In3Ga2Al2P7 (R3m)

The starting structure is that of InP (F-43m), with 2/7 of the In replaced by Ga and 2/7 of the In replaced by Al in one ordered arrangement.

LDA: plane-wave DFT (VASP), gave the structure
PET-OMat-S: machine-learned potential, relaxed for itself

Computing times, on virtual CPUs of a shared server
Method | k-points | One run
LDA (VASP) | 8×8×8 | 2.9 min on 6 CPUs
PET-OMat-S | n/a | under 1 s on 1 CPU
One run is the wall time to compute the 14-atom cell from scratch, at fixed geometry with those k-points, plus any analysis of its bands, orbitals and charges, which differs between methods.

The formation energy's elemental references include orthorhombic P.

The crystal is trigonal (R3m). Its primitive cell in POSCAR format:
In3Ga2Al2P7
1.0
0 1.9776 -3.4253
0 -3.9552 0
-22.6768 0 2.2835
Al P Ga In
2 7 2 3
Direct
0.9979 0.999 0.9969
0.5737 0.2868 0.8605
0.9285 0.9643 0.8928
0.5049 0.2525 0.7574
0.0695 0.5347 0.6042
0.6464 0.8232 0.4697
0.2111 0.1056 0.3167
0.788 0.394 0.1821
0.3526 0.6763 0.0289
0.7149 0.8575 0.5724
0.8565 0.4283 0.2848
0.1436 0.5718 0.7154
0.2853 0.1426 0.4279
0.4269 0.7134 0.1403

Al has 4 P at 2.34 to 2.40 Å; In has 4 P at 2.47 to 2.52 Å; Ga has 4 P at 2.33 to 2.40 Å.

Property | Method and value
Band gap (eV) | LDA gives 0.92
Formation energy (eV/atom) | LDA gives −0.355, PET-OMat-S gives −0.369
Volume per atom (Å³) | LDA gives 21.94, PET-OMat-S gives 23.18
Bulk modulus (GPa) | PET-OMat-S gives 69
Harmonic-mean electron mass (m_e) | LDA gives 0.122
Harmonic-mean hole mass (m_e) | LDA gives 0.23

In LDA the gap is direct; the valence edge is mainly P p; the conduction edge is mainly Ga s and P s.

At 0 K, PET-OMat-S finds no imaginary vibration in a supercell of 56 atoms.